Computed properties of Cu2HgGeTeSSe2 (P1)

This crystal was derived from Ag2HgGeS2Se2 (C2) by replacing 50% of the S by Te in an ordered pattern, then replacing Ag by Cu.

How was it computed?
Structure relaxed by PBEsol in a DFT program. Relaxed separately: the machine-learned potential PET-OMAD-S and r2SCAN.

Computing times, on virtual CPUs of a shared AMD EPYC server
Method | k-points | One run
PBEsol | 8×8×8 | 2.6 min on 2 CPUs
r2SCAN | 8×8×8 | 2.3 min on 2 CPUs
HISS | 8×8×8 | 2.2 min on 16 CPUs
HSE06 | 8×8×8 | 2.4 min on 16 CPUs
PET-OMAD-S | n/a | under 1 s on 1 CPU
One run is the wall time to compute the 8-atom cell from scratch, at fixed geometry with those k-points, plus any analysis of its bands, orbitals and charges, which differs between methods.

The formation energy's elemental references include the S8 molecule. The density of states is a broadened average over interpolated bands, and can be 20% or more from the value at the Fermi level itself.

Where are the atoms?
The crystal is triclinic (P1). Its primitive cell in JSON:
{"lattice_angstrom": [[6.2836, -2.9379, -0.1198], [6.2413, 2.839, -0.1283], [-2.5749, 0.0118, 5.1606]], "species": ["Te", "S", "Ge", "Se", "Se", "Cu", "Cu", "Hg"], "fractional": [[0.3756, 0.9067, 0.4084], [0.0999, 0.6283, 0.5941], [0.9931, 0.9904, 0.5084], [0.8998, 0.3672, 0.8683], [0.6343, 0.0786, 0.1285], [0.2361, 0.2845, 0.2529], [0.7931, 0.7277, 0.7522], [0.4993, 0.4854, 0.9872]]}

What is known of its stability?
At 0 K, r2SCAN finds no imaginary vibration at the zone centre.

What does the calculation predict?
Property | PBEsol | PET-OMAD-S | r2SCAN
Formation energy (eV/atom) | −0.206 | −0.206 | −0.267
Volume per atom (Å³) | 23.11 | 23.09 | 23.65
Bulk modulus (GPa) | n/a | 61 | 61
Density of states at E_F (states/eV per atom) | 0.07 | n/a | n/a
Shear modulus (GPa) | n/a | 21 | 24

It has no band gap in PBEsol, and the states at the Fermi level are mainly Cu d, Se p and Te p.